Relaxed structures: Ba3Sr2CaO6

In Ba3Sr2CaO6, every Ca atom was replaced by Zn, Cd or Pb. Each began in the structure of Ba3Sr2CaO6, and the atoms and the lattice relaxed within its symmetry.

Ba3Sr2ZnO6 (C2), unstable to distortion according to a learned potential, relaxed in PBEsol (VASP):
{"group": "C2", "cell": {"a": 6.331, "b": 11.342, "c": 6.231, "beta": 106.44}, "sites": [["Ba", "2a", 0, 0.3445, 0], ["Ba", "2a", 0, 0.9944, 0], ["Ba", "2b", 0, 0.1809, 0.5], ["O", "4c", 0.2113, 0.8159, 0.2183], ["O", "4c", 0.2167, 0.4952, 0.2928], ["O", "4c", 0.2192, 0.6533, 0.7284], ["Sr", "2a", 0, 0.6594, 0], ["Sr", "2b", 0, 0.839, 0.5], ["Zn", "2b", 0, 0.5529, 0.5]]}

Ba3Sr2ZnO6 (C2), unstable to distortion according to a learned potential, relaxed in r2SCAN (VASP):
{"group": "C2", "cell": {"a": 6.385, "b": 11.426, "c": 6.277, "beta": 106.49}, "sites": [["Ba", "2a", 0, 0.344, 0], ["Ba", "2a", 0, 0.9941, 0], ["Ba", "2b", 0, 0.1804, 0.5], ["O", "4c", 0.211, 0.8163, 0.2185], ["O", "4c", 0.2141, 0.4957, 0.2949], ["O", "4c", 0.2173, 0.6537, 0.7274], ["Sr", "2a", 0, 0.6592, 0], ["Sr", "2b", 0, 0.8384, 0.5], ["Zn", "2b", 0, 0.5527, 0.5]]}

Ba3Sr2CdO6 (C2), relaxed in PBEsol (VASP):
{"group": "C2", "cell": {"a": 6.408, "b": 11.308, "c": 6.337, "beta": 107.52}, "sites": [["Ba", "2a", 0, 0.3386, 0], ["Ba", "2a", 0, 0.9959, 0], ["Ba", "2b", 0, 0.1759, 0.5], ["Cd", "2b", 0, 0.5307, 0.5], ["O", "4c", 0.2188, 0.8207, 0.2305], ["O", "4c", 0.2308, 0.6634, 0.744], ["O", "4c", 0.2309, 0.4962, 0.276], ["Sr", "2a", 0, 0.6631, 0], ["Sr", "2b", 0, 0.8352, 0.5]]}

Ba3Sr2CdO6 (C2), relaxed in r2SCAN (VASP):
{"group": "C2", "cell": {"a": 6.465, "b": 11.393, "c": 6.389, "beta": 107.56}, "sites": [["Ba", "2a", 0, 0.3385, 0], ["Ba", "2a", 0, 0.9959, 0], ["Ba", "2b", 0, 0.1756, 0.5], ["Cd", "2b", 0, 0.5301, 0.5], ["O", "4c", 0.2193, 0.8215, 0.2316], ["O", "4c", 0.2288, 0.663, 0.7432], ["O", "4c", 0.2291, 0.4965, 0.2771], ["Sr", "2a", 0, 0.6633, 0], ["Sr", "2b", 0, 0.8348, 0.5]]}

Ba3Sr2PbO6 (C2), relaxed in PBEsol (VASP):
{"group": "C2", "cell": {"a": 6.553, "b": 11.319, "c": 6.476, "beta": 109.0}, "sites": [["Ba", "2a", 0, 0.3375, 0], ["Ba", "2a", 0, 0.9946, 0], ["Ba", "2b", 0, 0.1747, 0.5], ["O", "4c", 0.2219, 0.8206, 0.2332], ["O", "4c", 0.2232, 0.6667, 0.7348], ["O", "4c", 0.2496, 0.499, 0.2511], ["Pb", "2b", 0, 0.5199, 0.5], ["Sr", "2a", 0, 0.6645, 0], ["Sr", "2b", 0, 0.8363, 0.5]]}

Ba3Sr2PbO6 (C2), relaxed in r2SCAN (VASP):
{"group": "C2", "cell": {"a": 6.614, "b": 11.426, "c": 6.528, "beta": 108.97}, "sites": [["Ba", "2a", 0, 0.3377, 0], ["Ba", "2a", 0, 0.9937, 0], ["Ba", "2b", 0, 0.1756, 0.5], ["O", "4c", 0.2203, 0.666, 0.7323], ["O", "4c", 0.2204, 0.8196, 0.2319], ["O", "4c", 0.2494, 0.4991, 0.2515], ["Pb", "2b", 0, 0.5223, 0.5], ["Sr", "2a", 0, 0.6641, 0], ["Sr", "2b", 0, 0.8371, 0.5]]}

Ba3Sr2PbO6 (C2), held on the lattice of Ba3Sr2CaO6, relaxed in HSE06 (VASP):
{"group": "C2", "cell": {"a": 6.517, "b": 11.243, "c": 6.453, "beta": 109.08}, "sites": [["Ba", "2a", 0, 0.3371, 0], ["Ba", "2a", 0, 0.995, 0], ["Ba", "2b", 0, 0.1756, 0.5], ["O", "4c", 0.2207, 0.6653, 0.7327], ["O", "4c", 0.2218, 0.821, 0.2329], ["O", "4c", 0.2485, 0.4994, 0.2523], ["Pb", "2b", 0, 0.5197, 0.5], ["Sr", "2a", 0, 0.664, 0], ["Sr", "2b", 0, 0.8372, 0.5]]}

Ba3Sr2PbO6 (C2), held on the lattice of Ba3Sr2CaO6, relaxed in PBEsol (VASP):
{"group": "C2", "cell": {"a": 6.476, "b": 11.16, "c": 6.407, "beta": 109.06}, "sites": [["Ba", "2a", 0, 0.3363, 0], ["Ba", "2a", 0, 0.9965, 0], ["Ba", "2b", 0, 0.1745, 0.5], ["O", "4c", 0.2226, 0.8219, 0.235], ["O", "4c", 0.2241, 0.6669, 0.737], ["O", "4c", 0.2491, 0.4992, 0.2521], ["Pb", "2b", 0, 0.5162, 0.5], ["Sr", "2a", 0, 0.6639, 0], ["Sr", "2b", 0, 0.8364, 0.5]]}

Ba3Sr2PbO6 (C2), held on the lattice of Ba3Sr2CaO6, relaxed in r2SCAN (VASP):
{"group": "C2", "cell": {"a": 6.532, "b": 11.246, "c": 6.46, "beta": 109.12}, "sites": [["Ba", "2a", 0, 0.3363, 0], ["Ba", "2a", 0, 0.9959, 0], ["Ba", "2b", 0, 0.1754, 0.5], ["O", "4c", 0.2211, 0.8212, 0.2338], ["O", "4c", 0.2213, 0.6662, 0.7347], ["O", "4c", 0.2486, 0.4994, 0.2525], ["Pb", "2b", 0, 0.5183, 0.5], ["Sr", "2a", 0, 0.6635, 0], ["Sr", "2b", 0, 0.8371, 0.5]]}
